Monoclinic CsGdZnTe3 from first principles

The starting structure is Materials Project mp-1104469.

VASP relaxed the atoms and the lattice in PBE+U, with PBE PAW potentials (Zn, Te, Cs_sv, Gd), a 520 eV cutoff, Gaussian smearing of 0.05 eV, U = 6 eV on Gd f and 3×3×2 k-points along the computed cell's own vectors. The spins are collinear and spin–orbit coupling is left out, so no moment has an orbital part. An atom's moment is the part within a sphere round it, so the atoms' moments needn't add up to the cell's. In a test, a search of spin orders like the one below ended with antiparallel spins for three in four known antiferromagnets, and with parallel ones for seven in eight ferromagnets.

Computing times, on virtual CPUs of a shared server
Method | k-points | Work | Runs | Total CPU time
PBE+U (VASP) | 3×3×2 | 1 cell of 24 atoms, relaxed | 9 | 17 h
A total includes any relaxation, mostly from another method's geometry, and further runs for band edges, spin states, other properties or references, whose cells and meshes can differ.

The relaxed crystal lies within 0.1 Å of the higher symmetry Cmcm. In a test of crystals so near a higher symmetry, about one in twenty had stopped over 1 meV per atom short of its minimum. The PBE+U formation energy is against the pure elements, each relaxed by the same method. It includes the fitted corrections of Wang et al. (2021) that the Materials Project uses: −0.422 eV for each Te. In a test on known compounds, such values lay typically 0.05 eV per atom from measured enthalpies, and over 0.18 in one case of ten. It doesn't show whether the crystal is stable against other compounds.

The crystal is monoclinic (P21/m). Its 24-atom cell in fractional coordinates:
a, b, c = 8.949, 8.952, 11.851 Å; α, β, γ = 90°, 90°, 75.54°
Zn 0.0707 0.7326 0.25
Zn 0.9293 0.7674 0.75
Zn 0.0707 0.2326 0.25
Zn 0.9293 0.2674 0.75
Te 0.238 0.6906 0.4387
Te 0.762 0.8094 0.5613
Te 0.238 0.6906 0.0613
Te 0.762 0.8094 0.9387
Te 0.8795 0.5303 0.25
Te 0.1205 0.9697 0.75
Te 0.238 0.1906 0.4387
Te 0.762 0.3094 0.5613
Te 0.238 0.1906 0.0613
Te 0.762 0.3094 0.9387
Te 0.8795 0.0303 0.25
Te 0.1205 0.4697 0.75
Cs 0.5053 0.8738 0.25
Cs 0.4947 0.6262 0.75
Cs 0.5053 0.3738 0.25
Cs 0.4947 0.1262 0.75
Gd 0 0 0.5
Gd 0 0 0
Gd 0 0.5 0.5
Gd 0 0.5 0

Spin moments in μB, in the same order of atoms:
PBE+U: 0.00 0.00 0.00 0.00 0.00 0.00 0.00 0.00 0.00 0.00 0.00 0.00 0.00 0.00 0.00 0.00 0.00 0.00 0.00 0.00 6.88 −6.88 −6.88 6.88

Net spin moment of the 24-atom cell: PBE+U gives 0.00 μB
Formation energy: PBE+U gives −1.312 eV/atom
Volume: PBE+U gives 38.30 Å³ per atom

In PBE+U the state given has antiparallel spins that cancel, and a gap at the computed k-points. Its spins started with sizes of 7 μB on Gd. The cell was doubled to hold this order. The crystal was first relaxed from a start with parallel spins, and two other patterns of signs were then tried at that geometry. The lower lay 1 meV per atom of Gd below the first state, so it was relaxed in its turn and is the one given. The first had parallel spins, with a net moment of 28.00 μB for this cell. So small a difference leaves the true order open. The relaxation kept the symmetry of the atoms and their starting spins. Any distortions of under 0.02 Å were then averaged out. The crystal started in the space group Cmcm and ended in P21/m. That change may belong to this one state at 0 K, and need not be seen in a sample.